Relaxed structures: Sn2SSe3

One point defect at a time was put into Sn2SSe3: Sn-on-S antisite; Se vacancy (site 1 of 3); Se-on-Sn antisite (next to 6 Se). The perfect cell has 24 atoms. Its lattice was held, and the atoms relaxed.

A neutral Sn-on-S antisite in Sn2SSe3 (P3m1), 24-atom cell, relaxed in PBE+D3(BJ) (VASP):
{"group": "P3m1", "cell": {"a": 7.595, "c": 11.908}, "sites": [["S", "3d", 0.5025, 0.005, 0.3686], ["Se", "1a", 0, 0, 0.8786], ["Se", "1b", "1/3", "2/3", 0.1474], ["Se", "1b", "1/3", "2/3", 0.6256], ["Se", "3d", 0.0147, 0.5074, 0.8708], ["Se", "3d", 0.3362, 0.1681, 0.6273], ["Se", "3d", 0.3363, 0.1681, 0.1536], ["Sn", "1a", 0, 0, 0.2928], ["Sn", "1c", "2/3", "1/3", 0.4912], ["Sn", "1c", "2/3", "1/3", 0.9869], ["Sn", "3d", 0.1672, 0.3344, 0.0131], ["Sn", "3d", 0.1687, 0.3374, 0.4924]]}

A neutral Se vacancy (site 1 of 3) in Sn2SSe3 (P3m1), 24-atom cell, relaxed in PBE+D3(BJ) (VASP):
23
Lattice="7.5951 0 0 -3.7976 6.5776 0 0 0 11.9084" pbc="T T T"
Sn 1.884 5.519 0.083
Sn -1.914 5.785 0.597
Se 5.681 1.16 1.627
Se 0.131 4.162 1.71
Se 3.637 4.162 1.71
S 1.884 3.154 4.427
S 5.681 3.221 4.428
S -0.025 6.497 4.388
S 3.793 6.497 4.388
Sn 1.884 5.407 5.82
Sn -0.013 2.115 5.879
Sn 3.781 2.115 5.879
Sn -1.914 5.403 5.857
Se 1.884 1.002 7.473
Se 5.681 1.027 7.459
Se 0.008 4.343 7.454
Se 3.76 4.343 7.454
Se 1.884 3.328 10.293
Se -0.015 0.089 10.416
Se 3.782 0.089 10.416
Se -1.914 3.776 10.39
Sn -0.175 2.349 11.736
Sn 3.942 2.349 11.736

A neutral Se-on-Sn antisite (next to 6 Se) in Sn2SSe3 (P3m1), 24-atom cell, relaxed in PBE+D3(BJ) (VASP):
{"group": "P3m1", "cell": {"a": 7.595, "c": 11.908}, "sites": [["S", "1b", "1/3", "2/3", 0.3702], ["S", "3d", 0.3337, 0.1669, 0.3714], ["Se", "1a", 0, 0, 0.0032], ["Se", "1b", "1/3", "2/3", 0.869], ["Se", "1c", "2/3", "1/3", 0.137], ["Se", "1c", "2/3", "1/3", 0.6281], ["Se", "3d", 0.1639, 0.3278, 0.137], ["Se", "3d", 0.1669, 0.3337, 0.6269], ["Se", "3d", 0.3283, 0.1641, 0.8687], ["Sn", "1a", 0, 0, 0.4928], ["Sn", "3d", 0.5, 0, 0.4927], ["Sn", "3d", 0.5001, 0.0001, 0.0032]]}
